Ga3Al3N5As (P3m1)

This crystal was derived from Ga3Al3P5As (P3m1; itself made from GaP by substitution) by replacing P by N.

How was it computed?
Structure relaxed by r2SCAN in our DFT code. Relaxed separately: PBEsol (VASP) and the machine-learned potential PET-MAD-S 1.6.

Computing times, on virtual CPUs of a shared AMD EPYC server
Method | k-points | One run
r2SCAN (our DFT code) | 11×11×2 | 47 s on 1 CPU
PBEsol (VASP) | 11×11×2 | not given
rSCAN (VASP) | 11×11×2 | not given
HSE06 (VASP) | 10×10×2 | not given
PET-MAD-S 1.6 | n/a | under 1 s on 1 CPU
One run is the wall time to compute the 12-atom cell from scratch, at fixed geometry with those k-points, plus any analysis of its bands, orbitals and charges, which differs between methods. HSE06 (VASP) takes its exact exchange from every second k-point along each axis.

The density of states is a broadened average over interpolated bands, and can be 20% or more from the value at the Fermi level itself.

Where are the atoms?
The crystal is trigonal (P3m1). Its primitive cell in POSCAR format:
Ga3Al3N5As
1.0
3.2583 0 0
-1.6291 2.8217 0
0 0 16.2906
Al N Ga As
3 5 3 1
Direct
0 0 0.184
0.6667 0.3333 0.0339
0.6667 0.3333 0.6492
0 0 0.2998
0.6667 0.3333 0.1497
0 0 0.6163
0.6667 0.3333 0.4582
0.6667 0.3333 0.766
0 0 0.4956
0.6667 0.3333 0.3382
0 0 0.8034
0 0 0.9538

What is known of its stability?
At 0 K, PBEsol finds no imaginary vibration at the zone centre.

What does the calculation predict?
Property | Method and value
Formation energy (eV/atom) | r2SCAN gives −0.775, PBEsol gives −0.724, PET-MAD-S 1.6 gives −0.836
Volume per atom (Å³) | r2SCAN gives 12.48, PBEsol gives 12.44, PET-MAD-S 1.6 gives 12.38
Bulk modulus (GPa) | PBEsol gives 146, PET-MAD-S 1.6 gives 158
Density of states within 0.4 eV of E_F (states/eV per atom) | r2SCAN gives 0.09, PBEsol gives 0.19
Highest phonon at Γ (cm⁻¹) | PBEsol gives 734, PET-MAD-S 1.6 gives 781

It has no band gap in r2SCAN. It has none in HSE06 either.